Monoclinic MnPtS2 from first principles

MnPtS2 was built from MnSnS2 (R-3m; itself made from MnS by substitution) by replacing Sn by Pt.

PBE: plane-wave DFT (VASP), gave the structure
PET-OMat-S: machine-learned potential, relaxed for itself
TPSS: meta-GGA DFT (VASP), at the PBE geometry

Computing times, on virtual CPUs of a shared server
Method | k-points | One run
PBE (VASP) | 10×6×6 | 3.2 min on 8 CPUs
TPSS (VASP) | 10×6×6 | 7.4 min on 12 CPUs
PET-OMat-S | n/a | under 1 s on 1 CPU
One run is the wall time to compute the 8-atom cell from scratch, at fixed geometry with those k-points, plus any analysis of its bands, orbitals and charges, which differs between methods.

An atom moved by 0.9 Å as the cell relaxed, so its bonds may not be those that it was built with. The cell's proportions changed by 64% as it relaxed. Spin-orbit coupling is left out of the properties listed below, though the crystal holds Pt. The formation energy's elemental references include antiferromagnetic fcc Mn and the S8 molecule. Bulk MnPtS2 was computed with one antiparallel order, which can lower its symmetry. At its relaxed geometry under PBE, the parallel order ends about 70 meV per magnetic atom higher, and no other order was tried.

data_MnPtS2
_symmetry_space_group_name_H-M 'C2/m'
_symmetry_Int_Tables_number 12
_cell_length_a 7.45
_cell_length_b 3.584
_cell_length_c 5.937
_cell_angle_alpha 90
_cell_angle_beta 113.38
_cell_angle_gamma 90
loop_
_atom_site_label
_atom_site_fract_x
_atom_site_fract_y
_atom_site_fract_z
S1 0.636 0 0.2729
Mn1 0 0 0.5
Pt1 0 0 0

Method | Band gap (eV) | Formation energy (eV/atom) | Volume per atom (Å³) | Bulk modulus (GPa)
PBE | 0.10 | −0.356 | 18.19 | n/a
PET-OMat-S | n/a | −0.369 | 18.10 | 76
TPSS | 0.29 | n/a | n/a | n/a

At 0 K, PET-OMat-S finds no imaginary vibration in a supercell of 16 atoms.